Relaxed structures: AgGaS2

The amount of Zr in AgGaS2 was varied, by putting it in place of one Ga atom in cells of 40 and 16 atoms. In each cell the atoms and the lattice relaxed.

Zr substituting for Ga in AgGaS2 (I-42d), 10% Zr, spin-polarized, relaxed in r2SCAN:
{"group": "I-4", "cell": {"a": 12.847, "c": 10.603}, "sites": [["Ag", "2b", 0, 0, 0.5], ["Ag", "2c", 0, 0.5, 0.25], ["Ag", "8g", 0.0936, 0.1984, 0.7557], ["Ag", "8g", 0.1018, 0.6987, 0.0053], ["Ga", "2a", 0, 0, 0], ["Ga", "8g", 0.1018, 0.1984, 0.2507], ["Ga", "8g", 0.1049, 0.7058, 0.4907], ["S", "8g", 0.0323, 0.8581, 0.1248], ["S", "8g", 0.0401, 0.3321, 0.3718], ["S", "8g", 0.0628, 0.36, 0.8893], ["S", "8g", 0.0656, 0.8424, 0.6224], ["S", "8g", 0.241, 0.2537, 0.1327], ["Zr", "2d", 0, 0.5, 0.75]]}

Zr substituting for Ga in AgGaS2 (I-42d), 10% Zr, spin-polarized, relaxed in PBEsol:
{"group": "I-4", "cell": {"a": 12.618, "c": 10.689}, "sites": [["Ag", "2b", 0, 0, 0.5], ["Ag", "2c", 0, 0.5, 0.25], ["Ag", "8g", 0.0944, 0.1989, 0.7544], ["Ag", "8g", 0.1007, 0.698, 0.004], ["Ga", "2a", 0, 0, 0], ["Ga", "8g", 0.1013, 0.1986, 0.2504], ["Ga", "8g", 0.1048, 0.7061, 0.4915], ["S", "8g", 0.036, 0.8564, 0.1247], ["S", "8g", 0.0416, 0.3353, 0.3723], ["S", "8g", 0.0616, 0.358, 0.8871], ["S", "8g", 0.0626, 0.8441, 0.6231], ["S", "8g", 0.2434, 0.2518, 0.1317], ["Zr", "2d", 0, 0.5, 0.75]]}

Zr substituting for Ga in AgGaS2 (I-42d), 25% Zr, spin-polarized, relaxed in r2SCAN:
16
Lattice="2.8776 -2.8434 -5.4482 2.8776 -2.8434 5.4482 -5.7815 -5.7128 0" pbc="T T T"
Zr -0.02 -8.55 -2.71
Ag 2.871 -5.693 -2.66
S 1.366 -4.118 -1.382
S -1.625 -7.356 -1.271
Ag -0.012 -11.273 -0.025
Ag -0.028 -5.826 -0.025
Ga 2.728 -2.904 0.013
Ga -2.742 -2.796 0.013
S -4.261 -7.178 1.303
S -1.534 -4.234 1.303
S 1.697 -7.134 1.361
S 4.045 -4.252 1.361
Ag -0.02 -8.55 2.656
Ga 2.871 -5.693 2.719
S 1.499 -4.425 4.066
S -1.292 -6.9 4.177

Zr substituting for Ga in AgGaS2 (I-42d), 25% Zr, spin-polarized, relaxed in PBEsol:
16
Lattice="2.8185 -2.8054 -5.4752 2.8185 -2.8054 5.4752 -5.6681 -5.6418 0" pbc="T T T"
Zr -0.023 -8.439 -2.721
Ag 2.811 -5.618 -2.68
S 1.325 -4.113 -1.385
S -1.584 -7.22 -1.295
Ag 0.01 -11.153 -0.018
Ag -0.057 -5.726 -0.018
Ga 2.688 -2.885 0.005
Ga -2.703 -2.741 0.005
S -4.184 -7.091 1.333
S -1.5 -4.177 1.333
S 1.597 -7.03 1.363
S 4.025 -4.207 1.363
Ag -0.023 -8.439 2.669
Ga 2.811 -5.618 2.725
S 1.478 -4.319 4.09
S -1.281 -6.853 4.18
